Relaxed structures: CoNiGe

One point defect at a time was put into CoNiGe: Ni vacancy (next to 4 Co, 5 Ge and 4 Ni); Ge vacancy (next to 3 Co and 7 Ni); Ni-on-Ge antisite (next to 3 Co and 7 Ni). The perfect cell has 24 atoms. Its lattice was held, and the atoms relaxed.

CoNiGe (Pmc21), relaxed in PBEsol:
{"group": "Pmc2_1", "cell": {"a": 3.77, "b": 7.16, "c": 4.998}, "sites": [["Co", "2a", 0, 0.4691, 0.5422], ["Co", "2b", 0.5, 0.3145, 0.8266], ["Ge", "2a", 0, 0.1486, 0.7051], ["Ge", "2b", 0.5, 0.3621, 0.2929], ["Ni", "2a", 0, 0.1836, 0.1736], ["Ni", "2b", 0.5, 0.0362, 0.4597]]}

A neutral Ni vacancy (next to 4 Co, 5 Ge and 4 Ni) in CoNiGe (Pmc21), 24-atom cell, relaxed in PBEsol:
23
Lattice="-3.7699 0 -4.9976 3.7699 0 -4.9976 0 -7.1595 0" pbc="T T T"
Ge 0 -6.103 -8.506
Ni 0 -1.289 -8.333
Co 0 -3.758 -7.683
Ni -1.929 -6.908 -7.323
Ni 1.929 -6.908 -7.323
Co -1.874 -2.272 -6.596
Co 1.874 -2.272 -6.596
Ge -1.793 -4.651 -6.418
Ge 1.793 -4.651 -6.418
Ge 0 -1.024 -6.014
Co 0 -3.442 -5.2
Ni -1.882 -0.243 -4.822
Ni 1.882 -0.243 -4.822
Co -1.924 -4.889 -4.078
Co 1.924 -4.889 -4.078
Ge -1.883 -2.581 -3.951
Ge 1.883 -2.581 -3.951
Ge 0 -6.048 -3.748
Ni 0 -1.301 -3.42
Co 0 -3.799 -2.666
Ge 0 -1.05 -1.064
Ni 0 -5.819 -0.872
Co 0 -3.348 -0.194

A neutral Ni vacancy (next to 4 Co, 5 Ge and 4 Ni) in CoNiGe (Pmc21), 24-atom cell, relaxed in r2SCAN:
23
Lattice="-3.7726 0 -5.0207 3.7726 0 -5.0207 0 -7.1754 0" pbc="T T T"
Ge 0 -6.122 -8.56
Ni 0 -1.29 -8.354
Co 0 -3.769 -7.724
Ni -1.931 -6.906 -7.354
Ni 1.931 -6.906 -7.354
Co -1.877 -2.274 -6.629
Co 1.877 -2.274 -6.629
Ge -1.802 -4.649 -6.445
Ge 1.802 -4.649 -6.445
Ge 0 -1.037 -6.037
Co 0 -3.457 -5.236
Ni -1.882 -0.26 -4.842
Ni 1.882 -0.26 -4.842
Co -1.922 -4.902 -4.102
Co 1.922 -4.902 -4.102
Ge -1.886 -2.592 -3.96
Ge 1.886 -2.592 -3.96
Ge 0 -6.067 -3.764
Ni 0 -1.309 -3.429
Co 0 -3.807 -2.69
Ge 0 -1.044 -1.076
Ni 0 -5.828 -0.871
Co 0 -3.348 -0.201

A neutral Ge vacancy (next to 3 Co and 7 Ni) in CoNiGe (Pmc21), 24-atom cell, spin-polarized, relaxed in PBEsol:
23
Lattice="-3.7699 0 -4.9976 3.7699 0 -4.9976 0 -7.1595 0" pbc="T T T"
Ge 0 -6.17 -8.512
Ni 0 -1.215 -7.764
Co 0 -3.751 -7.738
Ni -1.982 -6.938 -7.3
Ni 1.982 -6.938 -7.3
Ge -1.879 -4.595 -6.51
Ge 1.879 -4.595 -6.51
Co -1.778 -2.238 -6.538
Co 1.778 -2.238 -6.538
Ni 0 -5.97 -6
Co 0 -3.405 -5.23
Ni -1.907 -0.238 -4.825
Ni 1.907 -0.238 -4.825
Co -1.914 -4.884 -4.155
Co 1.914 -4.884 -4.155
Ge -1.967 -2.499 -3.964
Ge 1.967 -2.499 -3.964
Ge 0 -6.107 -3.667
Ni 0 -1.326 -3.479
Co 0 -3.774 -2.735
Ge 0 -1.102 -1.11
Ni 0 -5.86 -0.848
Co 0 -3.387 -0.254

A neutral Ge vacancy (next to 3 Co and 7 Ni) in CoNiGe (Pmc21), 24-atom cell, spin-polarized, relaxed in r2SCAN (doubtful):
23
Lattice="-3.7726 0 -5.0207 3.7726 0 -5.0207 0 -7.1754 0" pbc="T T T"
Ge 0 -6.19 -8.543
Ni 0 -1.305 -8.184
Co 0 -3.788 -7.743
Ni -1.956 -6.95 -7.346
Ni 1.956 -6.95 -7.346
Ge -1.875 -4.595 -6.527
Ge 1.875 -4.595 -6.527
Co -1.593 -2.141 -6.493
Co 1.593 -2.141 -6.493
Ni 0 -6.022 -6.015
Co 0 -3.499 -5.189
Ni -1.962 -0.251 -4.841
Ni 1.962 -0.251 -4.841
Co -1.924 -4.938 -4.193
Co 1.924 -4.938 -4.193
Ge -1.883 -2.557 -3.911
Ge 1.883 -2.557 -3.911
Ge 0 -6.097 -3.668
Ni 0 -1.262 -3.527
Co 0 -3.748 -2.684
Ge 0 -1.088 -1.18
Ni 0 -5.847 -0.878
Co 0 -3.328 -0.215

A neutral Ni-on-Ge antisite (next to 3 Co and 7 Ni) in CoNiGe (Pmc21), 24-atom cell, spin-polarized, relaxed in PBEsol:
24
Lattice="-3.7699 0 -4.9976 3.7699 0 -4.9976 0 -7.1595 0" pbc="T T T"
Ge 0 -6.129 -8.485
Ni 0 -1.338 -8.237
Co 0 -3.806 -7.738
Ni -1.885 -6.946 -7.249
Ni 1.885 -6.946 -7.249
Co -1.846 -2.241 -6.644
Co 1.846 -2.241 -6.644
Ge -1.898 -4.571 -6.499
Ge 1.898 -4.571 -6.499
Ni 0 -5.841 -5.901
Ni 0 -1.054 -5.868
Co 0 -3.393 -5.258
Ni -1.961 -0.219 -4.761
Ni 1.961 -0.219 -4.761
Co -1.887 -4.906 -4.156
Co 1.887 -4.906 -4.156
Ge -1.869 -2.555 -4.019
Ge 1.869 -2.555 -4.019
Ge 0 -6.12 -3.563
Ni 0 -1.302 -3.386
Co 0 -3.791 -2.735
Ge 0 -1.078 -1.041
Ni 0 -5.844 -0.854
Co 0 -3.341 -0.219

A neutral Ni-on-Ge antisite (next to 3 Co and 7 Ni) in CoNiGe (Pmc21), 24-atom cell, spin-polarized, relaxed in r2SCAN (doubtful):
24
Lattice="-3.7726 0 -5.0207 3.7726 0 -5.0207 0 -7.1754 0" pbc="T T T"
Ge 0 -6.147 -8.503
Ni 0 -1.324 -8.316
Co 0 -3.774 -7.741
Ni -1.906 -6.948 -7.289
Ni 1.906 -6.948 -7.289
Co -1.856 -2.207 -6.703
Co 1.856 -2.207 -6.703
Ge -1.892 -4.586 -6.51
Ge 1.892 -4.586 -6.51
Ni 0 -5.89 -5.955
Ni 0 -1.112 -5.903
Co 0 -3.441 -5.258
Ni -1.947 -0.213 -4.784
Ni 1.947 -0.213 -4.784
Co -1.901 -4.94 -4.172
Co 1.901 -4.94 -4.172
Ge -1.869 -2.56 -4.048
Ge 1.869 -2.56 -4.048
Ge 0 -6.141 -3.608
Ni 0 -1.311 -3.391
Co 0 -3.792 -2.72
Ge 0 -1.051 -1.033
Ni 0 -5.85 -0.852
Co 0 -3.364 -0.206
